Relaxed structures: MnAu2Al

Films of MnAu2Al with (110) faces were cut to different thicknesses. Each has the bulk's composition, and bare surfaces. The in-plane lattice was held at the bulk's, and all atoms relaxed.

The (110) surface of MnAu2Al (Fm-3m), 4.5 Å film, spin-polarized, relaxed in PBE (GPAW):
8
Lattice="4.5264 0 0 0 6.4013 0 0 0 15.2579" pbc="T T F"
Au 0 1.662 6.422
Au 0 4.739 6.422
Mn 2.263 0 6.488
Al 2.263 3.201 6.687
Al 0 0 8.571
Au 2.263 1.538 8.836
Mn 0 3.201 8.77
Au 2.263 4.863 8.836

The (110) surface of MnAu2Al (Fm-3m), 6.8 Å film, spin-polarized, relaxed in PBE (GPAW):
12
Lattice="4.5264 0 0 0 6.4013 0 0 0 17.5159" pbc="T T F"
Mn 2.263 0 6.399
Au 0 1.597 6.477
Au 0 4.804 6.477
Al 2.263 3.201 6.56
Al 0 0 8.758
Au 2.263 1.558 8.758
Mn 0 3.201 8.758
Au 2.263 4.843 8.758
Au 0 1.597 11.038
Al 2.263 3.201 10.956
Au 0 4.804 11.038
Mn 2.263 0 11.117

The (110) surface of MnAu2Al (Fm-3m), 9.0 Å film, spin-polarized, relaxed in PBE (GPAW):
16
Lattice="4.5264 0 0 0 6.4013 0 0 0 19.7738" pbc="T T F"
Mn 2.263 0 6.449
Au 0 1.606 6.423
Au 0 4.795 6.423
Al 2.263 3.201 6.583
Al 0 0 8.647
Mn 0 3.201 8.662
Au 2.263 1.582 8.835
Au 2.263 4.82 8.835
Au 0 1.619 10.939
Au 0 4.782 10.939
Mn 2.263 0 11.112
Al 2.263 3.201 11.126
Al 0 0 13.19
Mn 0 3.201 13.325
Au 2.263 1.594 13.351
Au 2.263 4.807 13.351
